Monoclinic InGaAlPAs2 from first principles

This crystal was derived from In2AlPAs2 (Imm2; itself made from InAs by substitution) by replacing 50% of the In by Ga in an ordered pattern.

Our DFT code relaxed the cell in PBEsol, with our DFT code's soft PAW datasets, plane waves to 420 eV, Gaussian smearing of 0.02 eV. That geometry also served for the hybrid HSE06@PBE (GPAW). A copy was also relaxed with the machine-learned potential PET-MAD-S 1.6.

Computing times, on virtual CPUs of a shared Intel Xeon (Granite Rapids) server
Method | k-points | One run
PBEsol (our DFT code) | 4×4×4 | 2.7 min on 1 CPU
r2SCAN (VASP) | 4×4×4 | not given
HSE06@PBE (GPAW) | 2×2×2 | not given
PET-MAD-S 1.6 | n/a | under 1 s on 1 CPU
One run is the wall time to compute the 12-atom cell from scratch, at fixed geometry with those k-points, plus any analysis of its bands, orbitals and charges, which differs between methods.

The formation energy's elemental references include orthorhombic P.

The crystal is monoclinic, Cc (No. 9), with a = 7.004 Å, b = 12.180 Å, c = 6.994 Å, β = 109.2°. Its sites are Al 4a (0.381, 0.7466, 0.369); P 4a (0.242, 0.7394, 0.007); As 4a (0.268, 0.4171, 0.008), 4a (0.240, 0.0928, 0.985); Ga 4a (0.372, 0.4133, 0.379); In 4a (0.373, 0.0904, 0.378).

At 0 K, PET-MAD-S 1.6 finds no imaginary vibration at the zone centre. Its PBEsol energy of mixing from In2AlPAs2 and Ga2AlPAs2 in the Cm structure is +4 meV/atom.

Band gap (eV): PBEsol gives 0.90, HSE06@PBE gives 1.74
Formation energy (eV/atom): PBEsol gives −0.334, PET-MAD-S 1.6 gives −0.489
Volume per atom (Å³): PBEsol gives 23.48, PET-MAD-S 1.6 gives 23.68
Bulk modulus (GPa): PET-MAD-S 1.6 gives 66
Harmonic-mean electron mass (m_e): PBEsol gives 0.066

In PBEsol the gap is direct in this ordered cell; the valence edge is mainly As p. The tight-binding model GFN1-xTB has no result, as it failed a test of convergence.